Computed properties of Ru3CoNi4 (P2/m)

The starting structure is that of Ni (Fm-3m), with 1/8 of the Ni replaced by Co and 3/8 of the Ni replaced by Ru in one ordered arrangement.

How was it computed?
Structure relaxed by PBEsol in the program VASP. Relaxed separately: the machine-learned potential SevenNet-l3i5.

Computing times, on virtual CPUs of a shared Intel Xeon (Granite Rapids) server
Method | k-points | One run
PBEsol (VASP) | 9×15×5 | 2.9 min on 12 CPUs
SevenNet-l3i5 | n/a | under 1 s on 1 CPU
One run is the wall time to compute the 8-atom cell from scratch, at fixed geometry with those k-points, plus any analysis of its bands, orbitals and charges, which differs between methods.

The density of states is a broadened average over interpolated bands, and can be 20% or more from the value at the Fermi level itself. Bulk Ru3CoNi4 was computed with parallel spins. At its relaxed geometry under PBEsol, the lower of two antiparallel starts ends within 15 meV per magnetic atom, so the true order is left open. The k-mesh alone can make changes of about 3% in the density of states, so its trend here is hardly resolved.

Where are the atoms?
The crystal is monoclinic (P2/m). Its primitive cell in fractional coordinates:
a, b, c = 4.425, 2.527, 8.409 Å; α, β, γ = 90°, 99.5°, 90°
Co 0.5 0 0
Ni 0.253 0.5 0.7544
Ni 0.5 0.5 0.5
Ni 0.747 0.5 0.2456
Ni 0 0.5 0
Ru 0.7496 0 0.7527
Ru 0 0 0.5
Ru 0.2504 0 0.2473

What does the calculation predict?
Property | PBEsol | SevenNet-l3i5
Formation energy (eV/atom) | 0.151 | 0.129
Spin moment per atom (μB) | 0.34 | n/a
Volume per atom (Å³) | 11.59 | 11.99
Bulk modulus (GPa) | n/a | 247
Density of states at E_F (states/eV per atom) | 1.46 | n/a

It has no band gap in PBEsol, and the states at the Fermi level are mainly Ni d and Ru d.

What is known of its stability?
At 0 K, SevenNet-l3i5 finds no imaginary vibration in a supercell of 64 atoms. In PBEsol it is unstable against its elements.